Relaxed structures: SnGe3Si2N8

One point defect at a time was put into SnGe3Si2N8: N vacancy (site 2 of 8); Sn-on-Ge antisite (site 3 of 3). The perfect cell has 28 atoms. Its lattice was held, and the atoms relaxed.

A neutral N vacancy (site 2 of 8) in SnGe3Si2N8 (Pm), 28-atom cell, spin-polarized, relaxed in PBEsol:
27
Lattice="0 6.1509 0 3.9399 0 -6.8582 -8.0645 -3.0754 -0.1063" pbc="T T T"
N 1.453 -0.02 -6.548
N 1.453 3.095 -6.548
Si 1.671 4.613 -5.702
Si 1.426 1.538 -5.633
Ge -1.851 -1.538 -5.278
Ge -1.811 1.538 -5.29
N -2.781 0.019 -4.867
N -2.781 3.057 -4.867
N -5.195 -1.538 -4.671
N -5.061 1.538 -4.692
N -0.048 1.538 -4.683
Si -4.352 -0.017 -4.12
Si -4.352 3.093 -4.12
Sn 0.212 4.613 -3.383
Sn 0.226 1.538 -2.666
N -4.101 -0.019 -2.405
N -4.101 3.094 -2.405
N 1.149 3.197 -2.272
N 1.149 6.029 -2.272
N -1.515 4.613 -2.088
N -1.663 1.538 -2.04
Ge -2.439 -0.042 -1.609
Ge -2.439 3.118 -1.609
Ge -5.519 0.029 -1.253
Ge -5.519 3.046 -1.253
N -5.586 -1.538 -0.267
N -5.391 1.538 -0.226

A neutral Sn-on-Ge antisite (site 3 of 3) in SnGe3Si2N8 (Pm), 28-atom cell, relaxed in PBEsol:
28
Lattice="0 6.1509 0 3.9399 0 -6.8582 -8.0645 -3.0754 -0.1063" pbc="T T T"
N 1.527 3.075 -6.694
N 1.55 0 -6.579
Si 1.458 1.544 -5.749
Si 1.458 4.606 -5.749
Ge -1.753 -1.546 -5.235
Ge -1.753 1.546 -5.235
N -2.775 3.075 -4.957
N -2.75 0 -4.885
N -5.217 -1.538 -4.723
N -5.217 1.538 -4.723
N 0.044 1.558 -4.737
N 0.044 4.593 -4.737
Si -4.404 0 -4.247
Si -4.37 3.075 -4.221
Sn 0.331 1.556 -2.767
Sn 0.331 4.595 -2.767
N -4.336 0 -2.534
N -1.662 1.63 -2.471
N -4.142 3.075 -2.484
N -1.662 4.521 -2.471
N 1.001 0 -1.768
Sn -2.502 0 -1.739
Ge -2.439 3.075 -1.733
N 0.873 3.075 -1.629
Ge -5.401 3.075 -1.161
Ge -5.497 0 -1.143
N -5.241 -1.534 -0.182
N -5.241 1.534 -0.182
